Relaxed structures from a DFT study of In on Pb's site in Pb2ZrTiO6 (R3m)

They can include metastable forms and reference structures, such as a clean host or a free molecule. Learned potentials proposed many of the starting structures, and made any amorphous part.

A periodic cell (1 In, 78 O, 25 Pb, 13 Ti and 13 Zr atoms, atomic moments summing to 0.7 μB), relaxed in r2SCAN:
130
Lattice="11.4679 -3.3105 4.7477 8.6009 1.6552 -9.4954 2.867 8.2762 9.4954" pbc="T T T"
O 9.956 2.35 -7.615
Ti 8.569 1.663 -6.237
O 7.074 0.908 -5.351
O 9.96 0.754 -5.314
O 15.692 0.76 -5.306
O 12.827 0.894 -5.316
O 8.634 3.331 -5.335
Pb 11.466 3.327 -4.765
Zr 17.157 0.01 -3.855
Zr 11.398 0.029 -3.846
Zr 8.578 4.927 -3.842
O 15.701 -0.969 -2.857
O 12.993 -0.792 -2.881
O 18.728 -0.807 -2.884
O 5.725 1.738 -2.862
O 11.454 1.774 -2.855
O 17.115 1.761 -2.856
O 12.865 4.033 -2.86
O 10.194 4.206 -2.869
O 7.117 3.987 -2.844
Pb 14.204 1.71 -2.432
Pb 11.433 6.574 -2.433
In 8.159 1.525 -2.304
Ti 14.302 -1.631 -1.492
Ti 5.644 3.349 -1.485
Ti 11.376 3.293 -1.489
Ti 17.163 3.292 -1.483
O 2.902 0.004 -0.561
O 8.618 0.035 -0.606
O 14.357 0.009 -0.563
O 7.082 2.397 -0.571
O 4.221 2.547 -0.56
O 15.699 2.555 -0.556
O 11.519 4.971 -0.562
O 17.247 4.974 -0.576
O 9.955 7.383 -0.551
O 12.829 7.517 -0.559
O 12.838 2.434 -0.549
O 18.569 2.428 -0.542
O 9.962 2.565 -0.544
Pb 5.668 -0.01 -0.017
Pb 11.44 0.01 -0.032
Pb 17.205 -0.005 -0.026
Pb 14.276 4.94 -0.027
Pb 8.56 4.958 -0.032
Zr 2.826 1.663 0.893
Zr 8.566 1.656 0.886
Zr 14.304 1.651 0.888
Zr 11.436 6.619 0.883
Zr 17.169 6.619 0.877
O 11.373 -1.552 1.883
O 7.092 0.697 1.886
O 12.822 0.718 1.887
O 10.123 0.845 1.88
O 15.882 0.828 1.877
O 4.388 0.851 1.884
O 2.728 3.419 1.884
O 8.446 3.41 1.875
O 14.215 3.402 1.89
O 19.967 3.395 1.881
O 15.706 5.649 1.882
O 9.963 5.652 1.879
O 7.268 5.837 1.886
O 13.002 5.815 1.881
O 18.714 5.791 1.88
O 11.332 8.37 1.884
Pb 14.223 -1.699 2.316
Pb 8.552 -1.649 2.324
Pb 5.719 3.316 2.314
Pb 11.451 3.319 2.313
Pb 17.175 3.379 2.317
Pb 8.586 8.314 2.297
Pb 14.303 8.281 2.32
Ti 5.695 0.002 3.259
Ti 11.424 0.006 3.259
Ti 8.576 4.976 3.25
Ti 14.302 4.978 3.259
Ti 20.038 4.969 3.261
O 12.824 -0.901 4.18
O 9.951 -0.757 4.175
O 5.771 1.663 4.181
O 11.509 1.657 4.191
O 17.245 1.653 4.199
O 4.228 4.082 4.186
O 9.952 4.054 4.173
O 15.699 4.079 4.185
O 7.094 4.217 4.174
O 12.828 4.213 4.188
O 18.559 4.2 4.179
O 8.679 6.619 4.195
O 14.392 6.628 4.181
O 20.108 6.624 4.182
Pb 8.585 1.665 4.727
Pb 14.282 1.679 4.738
Pb 5.664 6.626 4.723
Pb 17.13 6.647 4.72
Pb 11.424 6.664 4.709
Zr 5.716 3.324 5.632
Zr 11.432 3.333 5.634
Zr 17.17 3.319 5.642
Zr 8.532 8.263 5.605
O 9.963 2.379 6.634
O 15.692 2.363 6.633
O 7.274 2.516 6.631
O 12.99 2.53 6.634
O 5.606 5.086 6.625
O 11.268 5.099 6.618
O 17.049 5.071 6.634
O 7.097 7.334 6.642
O 12.865 7.258 6.633
O 4.408 7.517 6.627
O 10.189 7.603 6.614
Pb 11.425 0.017 7.066
Pb 8.584 4.916 7.066
Pb 14.349 5.012 7.056
Ti 14.299 1.665 8.009
Ti 5.7 6.61 8.012
Ti 11.445 6.612 8.002
O 12.823 0.912 8.934
O 14.385 3.319 8.943
O 7.089 5.733 8.941
O 12.817 5.749 8.949
O 18.554 5.738 8.943
O 9.95 5.883 8.919
O 15.684 5.877 8.926
Pb 11.431 3.26 9.48
Zr 14.283 4.966 10.382
O 12.814 4.021 11.383
O 8.479 6.714 11.382
Pb 14.3 4.964 14.216

A periodic cell (1 In, 36 O, 11 Pb, 6 Ti and 6 Zr atoms, charge -1), relaxed in r2SCAN:
60
Lattice="5.7339 -6.621 -4.7477 -2.867 8.2762 -4.7477 5.7339 6.621 4.7477" pbc="T T T"
O 4.128 2.599 -7.621
Ti 2.867 1.709 -6.263
O 5.573 -1.602 -5.305
O 4.346 0.974 -5.334
O 2.72 3.359 -5.333
O 4.335 5.754 -5.312
O 1.456 5.893 -5.3
O 7.19 5.939 -5.326
Pb 0.01 3.394 -4.795
Pb 5.774 3.368 -4.79
Zr 5.691 0.058 -3.868
Zr 2.867 4.974 -3.875
Zr 8.606 5.03 -3.894
O 7.163 -0.955 -2.895
O 5.888 1.821 -2.873
O 1.243 4.258 -2.866
O 7.013 4.295 -2.874
O 2.922 6.756 -2.893
O 8.701 6.786 -2.901
O 1.392 8.973 -2.861
O 7.165 8.987 -2.888
O 4.093 9.208 -2.875
O 4.185 -0.822 -2.839
O 4.349 4.096 -2.842
In 2.86 1.714 -2.56
Pb 5.682 -3.222 -2.477
Pb 8.668 1.728 -2.477
Pb 5.771 6.592 -2.451
Pb 0.02 6.694 -2.465
Ti 2.853 -1.604 -1.497
Ti 8.574 -1.615 -1.517
Ti 5.715 3.337 -1.491
Ti 0.001 3.369 -1.493
Ti 2.861 8.308 -1.505
O 8.469 0.045 -0.591
O 10.064 2.442 -0.553
O 7.229 2.662 -0.562
O 5.628 5.02 -0.553
O 1.471 7.37 -0.564
O 7.191 7.395 -0.6
O 4.305 7.561 -0.562
O 2.689 9.951 -0.554
O 4.352 12.301 -0.58
O 2.744 -0.029 -0.495
O 4.408 2.445 -0.491
O 1.408 2.637 -0.509
Pb -0.018 0.087 -0.05
Pb 8.596 4.951 -0.062
Pb 2.872 5.057 -0.05
Pb 5.664 0.019 -0.047
Zr 2.839 1.714 0.83
Zr 8.565 1.67 0.859
Zr 5.767 6.682 0.873
O 8.707 3.418 1.862
O 2.992 3.453 1.873
O 7.156 5.63 1.9
O 4.144 5.906 1.852
O 5.724 8.43 1.885
O 4.273 10.659 1.885
Pb 5.708 3.367 2.266

A periodic cell (1 In, 36 O, 11 Pb, 6 Ti and 6 Zr atoms, charge +1), relaxed in r2SCAN:
60
Lattice="5.7339 -6.621 -4.7477 -2.867 8.2762 -4.7477 5.7339 6.621 4.7477" pbc="T T T"
O 4.106 2.557 -7.653
Ti 2.842 1.642 -6.268
O 2.669 3.308 -5.376
O 1.511 5.953 -5.357
O 4.352 0.954 -5.347
O 7.236 5.904 -5.346
O 5.574 -1.73 -5.22
O 4.414 5.611 -5.207
Pb 2.941 -1.552 -4.848
Pb 5.634 3.287 -4.831
Zr 5.806 0.003 -3.888
Zr 2.772 4.908 -3.896
Zr 8.537 4.944 -3.871
O 3.142 -3.123 -2.902
O 3.946 -0.33 -2.913
O 3.963 3.545 -2.87
O 1.107 4.292 -2.915
O 6.837 4.258 -2.904
O 8.688 6.698 -2.87
O 7.132 8.915 -2.867
O 4.152 9.172 -2.863
O 5.86 1.741 -2.833
O 3.011 6.631 -2.841
O 1.398 8.866 -2.849
O 7.084 -1.032 -2.747
Pb 5.689 -3.358 -2.474
Pb 8.802 1.614 -2.497
Pb -0.022 6.645 -2.5
Pb 5.711 6.701 -2.51
In 3.288 1.607 -2.18
Ti 2.793 -1.673 -1.501
Ti 8.549 -1.662 -1.479
Ti 0.053 3.295 -1.537
Ti 5.839 3.289 -1.492
Ti 2.854 8.277 -1.508
O 1.665 2.536 -0.805
O 2.741 0.024 -0.595
O 5.466 4.935 -0.592
O 4.326 7.557 -0.559
O 2.719 9.906 -0.555
O 8.475 -0.023 -0.52
O 4.477 2.262 -0.49
O 10.191 2.292 -0.545
O 7.285 2.684 -0.548
O 1.488 7.314 -0.537
O 7.229 7.304 -0.548
O 4.393 12.297 -0.507
Pb 2.944 4.962 -0.11
Pb 5.65 9.899 -0.081
Pb 5.745 -0.054 -0.042
Zr 2.849 1.633 0.885
Zr 8.604 1.695 0.866
Zr 5.763 6.59 0.856
O 5.773 8.368 1.827
O 2.998 3.397 1.86
O 7.087 5.515 1.909
O 4.099 5.882 1.853
O 4.189 10.546 1.939
Pb 5.613 3.34 2.26
Pb 5.682 6.609 4.649

A periodic cell (1 In, 36 O, 11 Pb, 6 Ti and 6 Zr atoms, charge +1), relaxed in r2SCAN:
60
Lattice="5.7339 -6.621 -4.7477 -2.867 8.2762 -4.7477 5.7339 6.621 4.7477" pbc="T T T"
O 4.273 2.304 -7.644
Ti 2.87 1.724 -6.245
O 5.921 -1.611 -5.352
O 2.982 3.404 -5.409
O 4.197 0.771 -5.276
O 4.179 5.957 -5.322
O 1.251 5.741 -5.175
O 7.029 5.748 -5.225
Pb 0.171 3.271 -4.839
Pb 5.877 3.357 -4.83
Zr 5.646 0.041 -3.874
Zr 2.965 4.961 -3.873
Zr 8.68 4.981 -3.886
O 7.294 -0.704 -2.89
O 1.674 -0.442 -2.947
O 5.666 1.794 -2.86
O 1.76 3.559 -2.914
O 7.261 3.985 -2.856
O -1.134 4.262 -2.919
O 4.595 4.327 -2.894
O 4.212 8.999 -2.869
O 1.506 9.116 -2.897
O 7.251 9.212 -2.869
O 4.321 -1.037 -2.818
O 2.701 6.667 -2.806
O 8.418 6.725 -2.848
Pb 5.833 -3.255 -2.507
Pb 8.365 1.666 -2.491
Pb 5.851 6.616 -2.526
Pb 0.051 6.801 -2.478
In 2.165 1.553 -2.269
Ti 2.907 -1.64 -1.513
Ti 8.61 -1.606 -1.491
Ti 5.635 3.308 -1.522
Ti -0.162 3.36 -1.473
Ti 2.869 8.301 -1.519
O 2.901 0.158 -0.708
O 7.029 2.387 -0.553
O 4.159 2.672 -0.606
O 1.358 7.609 -0.552
O 2.904 9.994 -0.604
O 4.164 12.644 -0.616
O 8.635 0.041 -0.533
O 1.266 2.423 -0.493
O 9.893 2.714 -0.529
O 5.91 5.011 -0.538
O 4.204 7.437 -0.511
O 7.1 7.67 -0.537
Pb 5.759 0.016 -0.09
Pb 2.707 4.979 -0.095
Pb 8.473 5.094 -0.099
Pb 11.402 -0.018 -0.029
Zr 5.595 6.633 0.82
Zr 2.861 1.697 0.852
Zr 8.552 1.715 0.878
O 2.657 3.43 1.897
O 8.312 3.509 1.89
O 4.29 5.626 1.949
O 5.649 8.354 1.965
Pb 5.753 3.329 2.282

A periodic cell (1 In, 36 O, 11 Pb, 6 Ti and 6 Zr atoms, atomic moments summing to 0.8 μB), relaxed in r2SCAN:
60
Lattice="5.7339 -6.621 -4.7477 -2.867 8.2762 -4.7477 5.7339 6.621 4.7477" pbc="T T T"
O 4.202 2.455 -7.627
Ti 2.86 1.65 -6.246
O 5.719 -1.654 -5.311
O 4.309 0.842 -5.331
O 2.86 3.334 -5.341
O 1.43 5.817 -5.307
O 4.3 5.806 -5.301
O 7.167 5.809 -5.315
Pb 2.877 -1.639 -4.789
Pb 5.717 3.305 -4.777
Zr 5.722 0.012 -3.869
Zr 2.862 4.94 -3.867
Zr 8.593 4.98 -3.872
O 7.24 -0.875 -2.864
O 4.19 -0.849 -2.866
O 5.719 1.764 -2.868
O 1.318 4.111 -2.868
O 4.372 4.08 -2.859
O 7.077 4.088 -2.86
O 2.869 6.71 -2.872
O 8.605 6.733 -2.87
O 1.507 9.032 -2.863
O 4.221 9.042 -2.86
O 7.242 9.048 -2.867
Pb 5.749 -3.313 -2.429
Pb 8.634 1.69 -2.439
Pb 0.024 6.625 -2.432
Pb 5.704 6.632 -2.437
In 2.938 1.664 -2.207
Ti 2.876 -1.655 -1.509
Ti 8.594 -1.639 -1.498
Ti 0.006 3.314 -1.508
Ti 5.749 3.322 -1.501
Ti 2.867 8.295 -1.498
O 2.854 0.04 -0.603
O 8.585 0.015 -0.566
O 1.461 2.469 -0.611
O 4.289 2.464 -0.585
O 10.045 2.484 -0.551
O 5.709 4.97 -0.566
O 1.436 7.442 -0.559
O 4.288 7.445 -0.561
O 7.159 7.444 -0.571
O 2.863 9.936 -0.562
O 4.309 12.416 -0.554
O 7.165 2.508 -0.55
Pb 0.007 0.02 -0.038
Pb 5.748 -0.027 -0.033
Pb 2.879 5.018 -0.039
Pb 5.729 9.945 -0.032
Zr 2.877 1.668 0.907
Zr 8.602 1.659 0.878
Zr 5.755 6.64 0.879
O 2.857 3.422 1.88
O 8.617 3.419 1.886
O 4.215 5.747 1.875
O 7.213 5.694 1.887
O 5.694 8.387 1.875
O 4.359 10.701 1.89
Pb 5.742 3.396 2.314

A periodic cell (1 In, 36 O, 11 Pb, 6 Ti and 6 Zr atoms, atomic moments summing to 0.7 μB), relaxed in r2SCAN:
60
Lattice="5.7339 -6.621 -4.7477 -2.867 8.2762 -4.7477 5.7339 6.621 4.7477" pbc="T T T"
O 4.265 2.352 -7.625
Ti 2.864 1.633 -6.26
O 5.763 -1.644 -5.325
O 4.229 0.739 -5.344
O 2.974 3.33 -5.336
O 1.4 5.731 -5.331
O 7.105 5.683 -5.335
O 4.26 5.88 -5.306
Pb 2.927 -1.631 -4.805
Pb 5.671 3.309 -4.807
Pb 2.902 8.209 -4.79
Zr 5.79 -0.021 -3.913
Zr 2.852 4.916 -3.859
Zr 8.558 4.972 -3.882
O 4.237 -0.869 -2.884
O 7.293 -0.805 -2.863
O 5.457 1.734 -2.878
O 7.136 3.92 -2.876
O 1.316 4.078 -2.855
O 4.463 4.247 -2.871
O 2.741 6.713 -2.882
O 8.474 6.729 -2.881
O 4.305 8.928 -2.87
O 1.606 9.192 -2.869
O 7.307 9.17 -2.896
Pb 8.684 1.723 -2.469
Pb -0.016 6.508 -2.487
Pb 5.663 6.669 -2.47
Pb 5.75 -3.343 -2.444
In 3.234 1.386 -2.344
Ti 2.852 -1.708 -1.515
Ti 8.599 -1.645 -1.508
Ti 0.052 3.277 -1.511
Ti 5.747 3.331 -1.5
Ti 2.851 8.28 -1.511
O 2.998 0.021 -0.593
O 8.701 -0.01 -0.559
O 7.079 2.39 -0.56
O 4.212 2.572 -0.608
O 9.958 2.569 -0.589
O 4.234 7.36 -0.569
O 7.086 7.549 -0.59
O 1.378 7.559 -0.555
O 2.997 9.931 -0.577
O 1.33 2.394 -0.522
O 5.799 4.953 -0.538
O 4.271 12.497 -0.548
Pb 2.958 4.943 -0.051
Pb 5.686 9.916 -0.053
Pb 0.009 0.057 -0.045
Zr 8.599 1.665 0.85
Zr 2.876 1.64 0.87
Zr 5.78 6.638 0.88
O 2.784 3.405 1.863
O 8.517 3.433 1.867
O 4.282 5.649 1.871
O 7.309 5.856 1.9
O 5.53 8.403 1.862
O 4.375 10.822 1.881
Pb 5.679 3.32 2.287

A periodic cell (1 In, 36 O, 11 Pb, 6 Ti and 6 Zr atoms, charge +1), relaxed in HSE06:
60
Lattice="5.7339 -6.621 -4.7477 -2.867 8.2762 -4.7477 5.7339 6.621 4.7477" pbc="T T T"
O 4.114 2.613 -7.655
Ti 2.868 1.696 -6.277
O 4.355 1.033 -5.378
O 2.633 3.35 -5.373
O 1.463 6.029 -5.352
O 7.199 5.948 -5.321
O 5.552 -1.658 -5.218
O 4.388 5.7 -5.232
Pb 2.872 -1.534 -4.804
Pb 0.046 3.298 -4.783
Pb 5.71 3.353 -4.809
Zr 5.713 0.116 -3.856
Zr 2.805 4.976 -3.851
Zr 8.594 4.96 -3.853
O 3.15 -3.097 -2.915
O 3.897 -0.19 -2.913
O 0.68 1.713 -2.939
O 6.015 1.841 -2.896
O 3.945 3.581 -2.889
O 6.881 4.337 -2.896
O 1.143 4.401 -2.883
O 8.699 6.728 -2.908
O 1.399 8.952 -2.89
O 7.146 8.977 -2.895
O 7.088 -0.92 -2.813
O 3.017 6.705 -2.826
O 4.155 9.25 -2.841
Pb 8.591 1.612 -2.471
Pb 5.837 6.672 -2.513
Pb 0.062 6.777 -2.491
Pb 5.701 -3.302 -2.447
In 2.838 1.708 -2.251
Ti 2.783 -1.617 -1.49
Ti 8.569 -1.626 -1.452
Ti 5.741 3.295 -1.482
Ti -0.006 3.433 -1.467
Ti 2.902 8.316 -1.464
O 2.595 0.08 -0.629
O 4.368 2.283 -0.618
O 10.174 2.364 -0.606
O 1.581 2.718 -0.641
O 5.496 4.961 -0.61
O 7.247 7.309 -0.646
O 1.48 7.389 -0.568
O 2.674 9.957 -0.559
O 4.372 12.34 -0.556
O 8.454 0.029 -0.539
O 7.182 2.67 -0.536
O 4.327 7.665 -0.469
Pb 5.733 0.018 -0.018
Pb 2.849 5.048 -0.03
Zr 2.84 1.717 0.873
Zr 8.602 1.722 0.877
Zr 5.769 6.618 0.854
O 7.093 5.486 1.832
O 2.997 3.469 1.869
O 4.148 5.989 1.895
O 4.267 10.499 1.881
Pb 5.667 3.342 2.288
Pb 5.7 6.653 4.663

A periodic cell (1 In, 36 O, 11 Pb, 6 Ti and 6 Zr atoms, net moment 1 μB), relaxed in HSE06:
60
Lattice="5.7339 -6.621 -4.7477 -2.867 8.2762 -4.7477 5.7339 6.621 4.7477" pbc="T T T"
O 4.206 2.424 -7.656
Ti 2.89 1.673 -6.237
O 5.793 -1.658 -5.316
O 4.312 0.837 -5.345
O 2.85 3.325 -5.345
O 1.394 5.798 -5.292
O 4.279 5.809 -5.337
O 7.122 5.787 -5.311
Pb 0.135 3.293 -4.762
Pb 5.833 3.353 -4.756
Pb 2.889 8.251 -4.76
Pb 8.576 8.278 -4.736
Zr 5.65 0.021 -3.862
Zr 8.676 4.969 -3.889
Zr 2.921 4.929 -3.838
O 4.233 -0.954 -2.871
O 7.222 -0.846 -2.913
O 5.856 1.762 -2.863
O 1.383 4.098 -2.885
O 4.467 4.125 -2.853
O 7.16 4.095 -2.92
O 2.858 6.71 -2.886
O 8.562 6.708 -2.893
O 1.45 8.986 -2.889
O 7.221 9.045 -2.89
O 4.169 9.099 -2.908
Pb 8.392 1.669 -2.464
Pb 5.891 6.597 -2.474
Pb 5.837 -3.27 -2.428
In 2.349 1.418 -2.37
Pb 0.118 6.748 -2.45
Ti 2.914 -1.677 -1.504
Ti 8.627 -1.65 -1.493
Ti 5.661 3.286 -1.49
Ti -0.062 3.365 -1.493
Ti 2.899 8.275 -1.505
O 2.827 0.023 -0.64
O 8.568 -0.009 -0.58
O 1.458 2.477 -0.617
O 7.208 2.509 -0.605
O 5.84 4.983 -0.59
O 1.451 7.454 -0.582
O 4.3 7.476 -0.576
O 7.184 7.468 -0.61
O 2.84 9.936 -0.614
O 4.287 12.43 -0.615
O 4.395 2.533 -0.458
O 10.081 2.504 -0.543
Pb 2.709 4.949 -0.026
Pb 8.491 4.973 -0.037
Zr 2.871 1.668 0.841
Zr 5.639 6.577 0.823
Zr 8.602 1.667 0.852
O 7.269 5.855 1.832
O 2.753 3.396 1.865
O 8.483 3.418 1.86
O 4.205 5.699 1.87
O 5.894 8.335 1.853
O 4.422 10.662 1.867
Pb 5.827 3.279 2.299

A periodic cell (1 In, 36 O, 11 Pb, 6 Ti and 6 Zr atoms, charge -1), relaxed in HSE06:
60
Lattice="5.7339 -6.621 -4.7477 -2.867 8.2762 -4.7477 5.7339 6.621 4.7477" pbc="T T T"
O 4.216 2.452 -7.636
Ti 2.878 1.661 -6.232
O 5.704 -1.642 -5.325
O 4.312 0.846 -5.339
O 2.867 3.322 -5.349
O 1.429 5.774 -5.316
O 4.306 5.81 -5.325
O 7.156 5.802 -5.337
Pb -0.015 3.345 -4.732
Pb 5.754 3.322 -4.736
Pb 2.848 8.259 -4.737
Zr 5.709 0.01 -3.856
Zr 2.869 4.934 -3.863
Zr 8.603 4.991 -3.873
O 4.241 -0.949 -2.864
O 7.242 -0.889 -2.901
O 5.813 1.767 -2.878
O 1.303 4.141 -2.873
O 4.424 4.14 -2.873
O 7.1 4.115 -2.88
O 2.851 6.708 -2.899
O 8.617 6.742 -2.893
O 1.502 9.045 -2.876
O 4.208 9.037 -2.885
O 7.258 9.051 -2.894
In 2.873 1.665 -2.509
Pb 5.742 -3.288 -2.429
Pb 8.615 1.71 -2.418
Pb 0.027 6.618 -2.417
Pb 5.732 6.593 -2.403
Ti 8.597 -1.652 -1.496
Ti 2.88 -1.648 -1.468
Ti 0.014 3.315 -1.466
Ti 5.726 3.31 -1.468
Ti 2.865 8.277 -1.486
O 8.595 0 -0.603
O 7.179 2.521 -0.562
O 10.022 2.51 -0.562
O 5.747 4.98 -0.58
O 1.446 7.433 -0.576
O 4.283 7.436 -0.584
O 7.164 7.45 -0.601
O 2.853 9.909 -0.567
O 4.318 12.371 -0.578
O 2.861 -0.066 -0.518
O 1.367 2.508 -0.517
O 4.359 2.51 -0.518
Pb 0.025 0.037 0.005
Pb 8.606 4.918 0.004
Pb 2.877 4.991 0.003
Zr 2.877 1.666 0.849
Zr 8.599 1.637 0.873
Zr 5.769 6.641 0.893
O 4.225 5.734 1.839
O 2.865 3.408 1.865
O 8.599 3.372 1.869
O 7.214 5.661 1.882
O 5.649 8.385 1.879
O 4.353 10.718 1.867
Pb 5.751 3.369 2.313

A periodic cell (1 In, 36 O, 11 Pb, 6 Ti and 6 Zr atoms, charge +1), relaxed in DD-RSH-CAM:
60
Lattice="5.7339 -6.621 -4.7477 -2.867 8.2762 -4.7477 5.7339 6.621 4.7477" pbc="T T T"
O 4.127 2.577 -7.662
Ti 2.873 1.694 -6.285
O 4.349 1.014 -5.393
O 2.655 3.358 -5.39
O 1.44 5.999 -5.373
O 4.355 5.725 -5.26
O 7.171 5.9 -5.338
O 5.588 -1.639 -5.236
Pb 2.873 -1.532 -4.761
Pb 5.72 3.347 -4.772
Pb 0.056 3.293 -4.742
Pb 2.857 8.292 -4.722
Zr 5.715 0.119 -3.855
Zr 2.805 4.977 -3.842
Zr 8.601 4.955 -3.844
O 0.675 1.707 -2.96
O 3.109 -3.103 -2.918
O 3.911 -0.211 -2.93
O 5.987 1.845 -2.902
O 3.958 3.597 -2.909
O 6.898 4.309 -2.904
O 1.154 4.365 -2.895
O 8.644 6.734 -2.916
O 1.414 8.99 -2.898
O 7.165 9.012 -2.898
O 4.166 9.205 -2.855
O 7.134 -0.873 -2.833
O 2.947 6.719 -2.841
Pb 5.866 6.673 -2.473
Pb 0.092 6.796 -2.459
Pb 5.671 -3.321 -2.41
Pb 8.583 1.59 -2.421
In 2.838 1.705 -2.228
Ti 2.768 -1.614 -1.492
Ti 8.558 -1.634 -1.453
Ti 5.744 3.284 -1.484
Ti -0.002 3.445 -1.462
Ti 2.914 8.323 -1.464
O 1.571 2.695 -0.652
O 7.235 7.322 -0.664
O 8.496 0.029 -0.554
O 2.617 0.087 -0.64
O 4.345 2.307 -0.631
O 10.159 2.393 -0.62
O 7.175 2.622 -0.556
O 5.547 4.959 -0.629
O 1.459 7.434 -0.584
O 2.722 9.966 -0.575
O 4.336 12.376 -0.569
O 4.321 7.626 -0.492
Pb 11.426 0.036 -0.046
Pb 2.851 5.058 0.017
Zr 2.834 1.725 0.875
Zr 8.596 1.72 0.882
Zr 5.772 6.613 0.855
O 7.116 5.509 1.826
O 2.956 3.478 1.861
O 4.17 5.945 1.883
O 4.294 10.529 1.876
Pb 5.653 3.362 2.331

A periodic cell (1 In, 36 O, 11 Pb, 6 Ti and 6 Zr atoms, net moment 1 μB), relaxed in DD-RSH-CAM:
60
Lattice="5.7339 -6.621 -4.7477 -2.867 8.2762 -4.7477 5.7339 6.621 4.7477" pbc="T T T"
O 4.194 2.44 -7.66
Ti 2.902 1.669 -6.233
O 4.318 0.841 -5.353
O 5.791 -1.665 -5.312
O 2.843 3.32 -5.343
O 1.394 5.805 -5.312
O 4.283 5.805 -5.345
O 7.118 5.794 -5.321
Pb 0.149 3.286 -4.742
Pb 5.847 3.359 -4.736
Pb 2.884 8.253 -4.743
Pb 8.571 8.281 -4.717
Zr 5.645 0.03 -3.854
Zr 8.689 4.958 -3.885
Zr 2.927 4.929 -3.831
O 4.215 -0.93 -2.874
O 7.214 -0.849 -2.917
O 5.86 1.771 -2.866
O 1.355 4.139 -2.893
O 4.466 4.125 -2.851
O 7.153 4.11 -2.928
O 2.863 6.718 -2.894
O 8.573 6.711 -2.906
O 1.444 8.985 -2.901
O 7.217 9.035 -2.895
O 4.165 9.112 -2.913
Pb 5.907 6.591 -2.454
Pb 5.842 -3.275 -2.402
Pb 8.406 1.675 -2.434
Pb 0.134 6.737 -2.427
In 2.342 1.359 -2.345
Ti 2.911 -1.693 -1.51
Ti 8.628 -1.651 -1.495
Ti 5.654 3.284 -1.485
Ti -0.055 3.367 -1.489
Ti 2.907 8.27 -1.507
O 2.806 0.013 -0.644
O 8.56 -0.006 -0.589
O 1.455 2.486 -0.635
O 7.207 2.515 -0.609
O 10.079 2.5 -0.554
O 5.832 4.98 -0.591
O 1.462 7.447 -0.598
O 4.302 7.481 -0.584
O 7.196 7.454 -0.626
O 2.84 9.932 -0.623
O 4.29 12.419 -0.621
O 4.398 2.523 -0.464
Pb 2.697 4.958 -0.014
Pb 8.492 4.976 -0.03
Zr 2.87 1.672 0.84
Zr 5.626 6.571 0.821
Zr 8.608 1.669 0.854
O 7.259 5.852 1.823
O 5.914 8.335 1.836
O 2.759 3.403 1.854
O 8.495 3.426 1.855
O 4.194 5.712 1.869
O 4.419 10.655 1.868
Pb 5.818 3.27 2.327

A periodic cell (1 In, 36 O, 11 Pb, 6 Ti and 6 Zr atoms, charge -1), relaxed in DD-RSH-CAM:
60
Lattice="5.7339 -6.621 -4.7477 -2.867 8.2762 -4.7477 5.7339 6.621 4.7477" pbc="T T T"
Pb 2.895 1.696 -9.462
O 4.218 2.451 -7.639
Ti 2.877 1.661 -6.235
O 2.869 3.319 -5.355
O 5.705 -1.645 -5.333
O 4.309 0.843 -5.348
O 1.427 5.772 -5.327
O 4.308 5.807 -5.338
O 7.156 5.805 -5.348
Pb -0.02 3.342 -4.712
Pb 5.758 3.319 -4.713
Pb 2.847 8.258 -4.715
Zr 5.71 0.012 -3.851
Zr 2.868 4.934 -3.857
Zr 8.604 4.99 -3.871
O 4.241 -0.945 -2.867
O 7.242 -0.887 -2.905
O 5.807 1.767 -2.882
O 1.303 4.138 -2.876
O 4.424 4.138 -2.877
O 7.099 4.115 -2.888
O 2.85 6.707 -2.905
O 8.614 6.739 -2.895
O 1.504 9.044 -2.885
O 4.206 9.037 -2.892
O 7.259 9.053 -2.898
In 2.872 1.665 -2.484
Pb 5.74 -3.292 -2.406
Pb 8.614 1.706 -2.408
Pb 0.025 6.621 -2.394
Pb 5.731 6.597 -2.382
Ti 8.597 -1.651 -1.499
Ti 2.88 -1.646 -1.472
Ti 0.013 3.313 -1.467
Ti 5.726 3.308 -1.47
Ti 2.865 8.281 -1.489
O 8.597 -0.002 -0.611
O 7.18 2.518 -0.577
O 10.019 2.507 -0.576
O 5.749 4.978 -0.59
O 1.446 7.436 -0.59
O 4.282 7.437 -0.596
O 7.166 7.449 -0.609
O 2.855 9.908 -0.58
O 4.316 12.377 -0.588
O 2.863 -0.069 -0.529
O 1.366 2.51 -0.526
O 4.36 2.513 -0.528
Pb 8.606 4.918 0.031
Pb 2.878 4.995 0.026
Zr 8.598 1.636 0.881
Zr 2.877 1.666 0.852
Zr 5.767 6.643 0.897
O 4.228 5.734 1.837
O 2.865 3.41 1.858
O 8.598 3.375 1.859
O 7.214 5.665 1.879
O 5.654 8.386 1.875
O 4.355 10.719 1.86
Pb 5.753 3.365 2.336

A periodic cell (36 O, 12 Pb, 6 Ti and 6 Zr atoms), relaxed in HSE06:
60
Lattice="5.7339 -6.621 -4.7477 -2.867 8.2762 -4.7477 5.7339 6.621 4.7477" pbc="T T T"
O 4.193 2.42 -7.64
Ti 2.879 1.662 -6.237
O 5.775 -1.666 -5.319
O 4.288 0.833 -5.328
O 2.849 3.306 -5.331
O 1.398 5.796 -5.31
O 4.274 5.802 -5.335
O 7.118 5.788 -5.301
Pb 5.802 3.331 -4.754
Pb 2.878 8.27 -4.751
Pb 0.066 3.296 -4.743
Zr 5.692 0.002 -3.874
Zr 2.898 4.963 -3.864
Zr 8.636 4.956 -3.864
O 4.199 -0.901 -2.867
O 7.224 -0.865 -2.89
O 5.77 1.749 -2.878
O 1.373 4.076 -2.889
O 4.4 4.082 -2.873
O 7.098 4.081 -2.887
O 2.838 6.716 -2.877
O 8.546 6.707 -2.878
O 1.466 9.017 -2.876
O 7.212 9.035 -2.872
O 4.177 9.079 -2.885
Pb 5.803 -3.276 -2.419
Pb 2.765 1.659 -2.423
Pb 8.485 1.654 -2.426
Pb 5.859 6.617 -2.429
Pb 0.1 6.677 -2.426
Ti 2.881 -1.657 -1.484
Ti 8.63 -1.656 -1.489
Ti -0.036 3.314 -1.486
Ti 5.692 3.306 -1.489
Ti 2.898 8.273 -1.486
O 2.833 -0.003 -0.587
O 8.564 -0.007 -0.575
O 1.424 2.481 -0.586
O 4.306 2.487 -0.556
O 7.153 2.487 -0.588
O 10.044 2.482 -0.557
O 5.772 4.96 -0.586
O 1.441 7.449 -0.576
O 4.29 7.46 -0.569
O 7.176 7.453 -0.569
O 2.849 9.93 -0.584
O 4.275 12.421 -0.577
Pb 0.003 0.005 -0.003
Pb 2.772 4.963 -0.011
Pb 8.528 4.967 -0.007
Zr 2.864 1.656 0.877
Zr 8.601 1.654 0.873
Zr 5.69 6.61 0.881
O 2.782 3.404 1.867
O 8.518 3.403 1.872
O 4.2 5.719 1.886
O 7.229 5.753 1.859
O 5.773 8.362 1.87
O 4.393 10.692 1.882
Pb 5.825 3.302 2.323
